Relaxed structures: ScTaNi4Ga2

In ScTaNi4Ga2, every Ni atom was replaced by Co or Pt. Each began in the structure of ScTaNi4Ga2, and the atoms and the lattice relaxed within its symmetry.

ScTaNi4Ga2 (P-6m2), relaxed in PBEsol:
{"group": "P-6m2", "cell": {"a": 4.007, "c": 7.818}, "sites": [["Ga", "2h", "1/3", "2/3", 0.251], ["Ni", "2g", 0, 0, 0.1743], ["Ni", "2i", "2/3", "1/3", 0.3447], ["Sc", "1e", "2/3", "1/3", 0], ["Ta", "1b", 0, 0, 0.5]]}

ScTaNi4Ga2 (P-6m2), relaxed in HSE06:
{"group": "P-6m2", "cell": {"a": 4.022, "c": 7.88}, "sites": [["Ga", "2i", "2/3", "1/3", 0.2519], ["Ni", "2g", 0, 0, 0.3444], ["Ni", "2h", "1/3", "2/3", 0.1774], ["Sc", "1a", 0, 0, 0], ["Ta", "1d", "1/3", "2/3", 0.5]]}

ScTaNi4Ga2 (P-6m2), relaxed in HISS:
{"group": "P-6m2", "cell": {"a": 4.002, "c": 7.863}, "sites": [["Ga", "2i", "2/3", "1/3", 0.2527], ["Ni", "2g", 0, 0, 0.3439], ["Ni", "2h", "1/3", "2/3", 0.1784], ["Sc", "1a", 0, 0, 0], ["Ta", "1d", "1/3", "2/3", 0.5]]}

ScTaCo4Ga2 (P-6m2), spin-polarized, relaxed in PBEsol:
{"group": "P-6m2", "cell": {"a": 3.984, "c": 7.779}, "sites": [["Co", "2g", 0, 0, 0.3483], ["Co", "2h", "1/3", "2/3", 0.1671], ["Ga", "2i", "2/3", "1/3", 0.2514], ["Sc", "1a", 0, 0, 0], ["Ta", "1d", "1/3", "2/3", 0.5]]}

ScTaCo4Ga2 (P-6m2), spin-polarized, relaxed in HSE06 (doubtful):
{"group": "P-6m2", "cell": {"a": 4.164, "c": 7.851}, "sites": [["Co", "2g", 0, 0, 0.3547], ["Co", "2h", "1/3", "2/3", 0.1637], ["Ga", "2i", "2/3", "1/3", 0.2737], ["Sc", "1a", 0, 0, 0], ["Ta", "1d", "1/3", "2/3", 0.5]]}

ScTaCo4Ga2 (P-6m2), spin-polarized, relaxed in HISS (doubtful):
{"group": "P-6m2", "cell": {"a": 4.196, "c": 8.01}, "sites": [["Co", "2g", 0, 0, 0.3514], ["Co", "2h", "1/3", "2/3", 0.1652], ["Ga", "2i", "2/3", "1/3", 0.284], ["Sc", "1a", 0, 0, 0], ["Ta", "1d", "1/3", "2/3", 0.5]]}

ScTaPt4Ga2 (P-6m2), relaxed in PBEsol:
{"group": "P-6m2", "cell": {"a": 4.236, "c": 8.444}, "sites": [["Ga", "2i", "2/3", "1/3", 0.2394], ["Pt", "2g", 0, 0, 0.3438], ["Pt", "2h", "1/3", "2/3", 0.1682], ["Sc", "1a", 0, 0, 0], ["Ta", "1d", "1/3", "2/3", 0.5]]}

ScTaPt4Ga2 (P-6m2), relaxed in HSE06:
{"group": "P-6m2", "cell": {"a": 4.248, "c": 8.498}, "sites": [["Ga", "2i", "2/3", "1/3", 0.2413], ["Pt", "2g", 0, 0, 0.3439], ["Pt", "2h", "1/3", "2/3", 0.1695], ["Sc", "1a", 0, 0, 0], ["Ta", "1d", "1/3", "2/3", 0.5]]}

ScTaPt4Ga2 (P-6m2), relaxed in HISS:
{"group": "P-6m2", "cell": {"a": 4.234, "c": 8.477}, "sites": [["Ga", "2i", "2/3", "1/3", 0.2416], ["Pt", "2g", 0, 0, 0.3437], ["Pt", "2h", "1/3", "2/3", 0.1702], ["Sc", "1a", 0, 0, 0], ["Ta", "1d", "1/3", "2/3", 0.5]]}

ScTaPt4Ga2 (P-6m2), held on the lattice of ScTaNi4Ga2, relaxed in r2SCAN:
{"group": "P-6m2", "cell": {"a": 4.015, "c": 7.89}, "sites": [["Ga", "2i", "2/3", "1/3", 0.237], ["Pt", "2g", 0, 0, 0.3405], ["Pt", "2h", "1/3", "2/3", 0.164], ["Sc", "1a", 0, 0, 0], ["Ta", "1d", "1/3", "2/3", 0.5]]}

ScTaPt4Ga2 (P-6m2), held on the lattice of ScTaNi4Ga2, relaxed in PBEsol:
{"group": "P-6m2", "cell": {"a": 4.007, "c": 7.818}, "sites": [["Ga", "2i", "2/3", "1/3", 0.2355], ["Pt", "2g", 0, 0, 0.3399], ["Pt", "2h", "1/3", "2/3", 0.1639], ["Sc", "1a", 0, 0, 0], ["Ta", "1d", "1/3", "2/3", 0.5]]}

ScTaPt4Ga2 (P-6m2), held on the lattice of ScTaNi4Ga2, relaxed in HSE06:
{"group": "P-6m2", "cell": {"a": 4.022, "c": 7.878}, "sites": [["Ga", "2i", "2/3", "1/3", 0.2366], ["Pt", "2g", 0, 0, 0.34], ["Pt", "2h", "1/3", "2/3", 0.1647], ["Sc", "1a", 0, 0, 0], ["Ta", "1d", "1/3", "2/3", 0.5]]}

ScTaPt4Ga2 (P-6m2), held on the lattice of ScTaNi4Ga2, relaxed in HISS:
{"group": "P-6m2", "cell": {"a": 4.002, "c": 7.862}, "sites": [["Ga", "2i", "2/3", "1/3", 0.2367], ["Pt", "2g", 0, 0, 0.3399], ["Pt", "2h", "1/3", "2/3", 0.165], ["Sc", "1a", 0, 0, 0], ["Ta", "1d", "1/3", "2/3", 0.5]]}
